Relaxed structures: WSiC2

A uniaxial stress strained WSiC2 along [0001]. Positive strain is tensile. Indices refer to the conventional cell of the ordered crystal (P63mc). The atoms and the rest of the lattice relaxed, so that the only stress is the imposed one.

WSiC2 (P63mc), -1.5% uniaxial strain along [0001], relaxed in PBE (VASP):
{"group": "P6_3mc", "cell": {"a": 3.118, "c": 11.115}, "sites": [["C", "2a", 0, 0, 0.49], ["C", "2b", "1/3", "2/3", 0.266], ["Si", "2b", "1/3", "2/3", 0.4405], ["W", "2a", 0, 0, 0.1796]]}

WSiC2 (P63mc), -3% uniaxial strain along [0001], relaxed in PBE (VASP):
{"group": "P6_3mc", "cell": {"a": 3.131, "c": 10.945}, "sites": [["C", "2a", 0, 0, 0.4893], ["C", "2b", "1/3", "2/3", 0.2656], ["Si", "2b", "1/3", "2/3", 0.4409], ["W", "2a", 0, 0, 0.1803]]}

WSiC2 (P63mc), -4.5% uniaxial strain along [0001], relaxed in PBE (VASP):
{"group": "P6_3mc", "cell": {"a": 3.145, "c": 10.776}, "sites": [["C", "2a", 0, 0, 0.4884], ["C", "2b", "1/3", "2/3", 0.265], ["Si", "2b", "1/3", "2/3", 0.4415], ["W", "2a", 0, 0, 0.1811]]}

WSiC2 (P63mc), -4.5% uniaxial strain along [0001], other dimensions held, relaxed in PBE (VASP):
{"group": "P6_3mc", "cell": {"a": 3.107, "c": 10.776}, "sites": [["C", "2a", 0, 0, 0.4883], ["C", "2b", "1/3", "2/3", 0.2661], ["Si", "2b", "1/3", "2/3", 0.4414], ["W", "2a", 0, 0, 0.1802]]}
